Relaxed structures: FeAsTe

Films of FeAsTe with (010) faces were cut to different thicknesses. Each has the bulk's composition, and bare surfaces. The in-plane lattice was held at the bulk's, and all atoms relaxed.

FeAsTe (P21/c), relaxed in HSE06 (VASP):
{"group": "P2_1/c", "cell": {"a": 6.15, "b": 6.105, "c": 6.175, "beta": 114.52}, "sites": [["As", "4e", 0.1448, 0.6453, 0.3355], ["Fe", "4e", 0.2147, 0.5088, 0.7069], ["Te", "4e", 0.3442, 0.1262, 0.6348]]}

The (010) surface of FeAsTe (P21/c), 6.0 Å film, relaxed in HSE06 (VASP):
12
Lattice="6.1743 0.0024 0 -2.5535 5.5943 0 0 0 17.8465" pbc="T T F"
Te -0.02 1.967 6.516
As 1.875 4.757 6.475
Fe 3.832 1.152 7.513
Fe -0.16 4.41 7.479
Te 3.646 3.66 8.064
As 1.688 0.844 8.269
As 4.775 0.845 9.577
Te 0.559 3.659 9.782
Fe 0.745 1.151 10.333
Fe 2.927 4.411 10.368
Te 3.068 1.968 11.331
As -1.212 4.756 11.371

The (010) surface of FeAsTe (P21/c), 6.0 Å film, relaxed in PBEsol (VASP):
12
Lattice="6.1881 0 0 -2.5614 5.5857 0 0 0 17.8465" pbc="T T F"
Te -0.15 2.045 6.502
As 1.839 4.775 6.518
Fe -0.131 4.391 7.527
Fe 3.851 1.133 7.553
Te 3.736 3.605 8.111
As 1.735 0.808 8.32
As 4.829 0.808 9.526
Te 0.642 3.605 9.735
Fe 0.757 1.133 10.293
Fe 2.964 4.391 10.32
Te 2.944 2.045 11.344
As -1.255 4.775 11.329

The (010) surface of FeAsTe (P21/c), 6.0 Å film, relaxed in r2SCAN (VASP):
12
Lattice="6.2242 0.0212 0 -2.5571 5.6474 0 0 0 17.8465" pbc="T T F"
Te -0.098 2.046 6.503
As 1.86 4.845 6.51
Fe -0.124 4.446 7.526
Fe 3.882 1.163 7.557
Te 3.737 3.681 8.074
As 1.744 0.825 8.295
As 4.856 0.836 9.552
Te 0.625 3.67 9.773
Fe 0.77 1.152 10.289
Fe 2.988 4.457 10.32
Te 3.014 2.056 11.344
As -1.252 4.835 11.336

The (010) surface of FeAsTe (P21/c), 9.1 Å film, relaxed in HSE06 (VASP):
18
Lattice="6.1743 0.0024 0 -2.5535 5.5943 0 0 0 20.866" pbc="T T F"
Te -0.018 1.956 6.488
As 1.89 4.75 6.451
Fe -0.155 4.412 7.431
Fe 3.841 1.138 7.492
Te 3.658 3.652 8.068
As 1.68 0.834 8.26
As 4.804 0.81 9.546
Te 0.574 3.67 9.688
Fe 0.727 1.211 10.39
Fe 2.893 4.386 10.476
Te 3.047 1.927 11.178
As -1.183 4.787 11.32
As 1.941 4.763 12.606
Te -0.037 1.944 12.798
Fe 3.776 1.184 13.435
Fe -0.22 4.459 13.374
As 1.731 0.847 14.415
Te 3.639 3.64 14.378

The (010) surface of FeAsTe (P21/c), 12.1 Å film, relaxed in HSE06 (VASP):
24
Lattice="6.1743 0.0024 0 -2.5535 5.5943 0 0 0 23.8855" pbc="T T F"
As 1.887 4.753 6.439
Te -0.02 1.96 6.474
Fe -0.157 4.415 7.416
Fe 3.838 1.143 7.478
Te 3.656 3.655 8.057
As 1.68 0.836 8.244
As 4.798 0.815 9.531
Te 0.573 3.673 9.667
Fe 0.721 1.212 10.365
Fe 2.883 4.398 10.461
Te 3.039 1.931 11.179
As -1.174 4.79 11.305
As 1.913 4.791 12.58
Te -0.048 1.929 12.707
Fe -0.204 4.397 13.424
Fe 3.808 1.214 13.521
Te 3.66 3.674 14.218
As 1.711 0.814 14.354
As 4.767 0.837 15.642
Te 0.569 3.654 15.828
Fe 0.751 1.142 16.408
Fe 2.93 4.416 16.469
Te 3.067 1.961 17.411
As -1.2 4.751 17.447

The (010) surface of FeAsTe (P21/c), 12.1 Å film, relaxed in PBEsol (VASP):
24
Lattice="6.1881 0 0 -2.5614 5.5857 0 0 0 23.8855" pbc="T T F"
Te -0.151 2.042 6.51
As 1.851 4.773 6.496
Fe -0.135 4.411 7.501
Fe 3.849 1.121 7.559
Te 3.717 3.613 8.131
As 1.709 0.818 8.321
As 4.843 0.786 9.517
Te 0.614 3.644 9.664
Fe 0.728 1.208 10.387
Fe 2.903 4.373 10.485
Te 3.025 1.94 11.217
As -1.191 4.786 11.348
As 1.903 4.786 12.537
Te -0.069 1.94 12.669
Fe -0.191 4.373 13.401
Fe 3.822 1.208 13.499
Te 3.708 3.644 14.221
As 1.749 0.786 14.369
As 4.803 0.818 15.564
Te 0.623 3.613 15.755
Fe 0.755 1.121 16.326
Fe 2.959 4.411 16.384
Te 2.943 2.042 17.376
As -1.243 4.773 17.39

The (010) surface of FeAsTe (P21/c), 12.1 Å film, relaxed in r2SCAN (VASP):
24
Lattice="6.2242 0.0212 0 -2.5571 5.6474 0 0 0 23.8855" pbc="T T F"
Te -0.092 2.037 6.471
As 1.874 4.84 6.457
Fe 3.886 1.148 7.523
Fe -0.126 4.46 7.458
Te 3.727 3.682 8.062
As 1.725 0.83 8.269
As 4.867 0.818 9.515
Te 0.61 3.699 9.655
Fe 0.739 1.227 10.362
Fe 2.918 4.45 10.473
Te 3.06 1.975 11.197
As -1.187 4.847 11.321
As 1.925 4.858 12.564
Te -0.052 1.964 12.688
Fe -0.194 4.439 13.413
Fe 3.851 1.237 13.523
Te 3.722 3.709 14.23
As 1.755 0.807 14.37
As 4.837 0.84 15.617
Te 0.615 3.671 15.824
Fe 0.774 1.137 16.362
Fe 2.986 4.471 16.427
Te 3.02 2.047 17.415
As -1.238 4.829 17.428
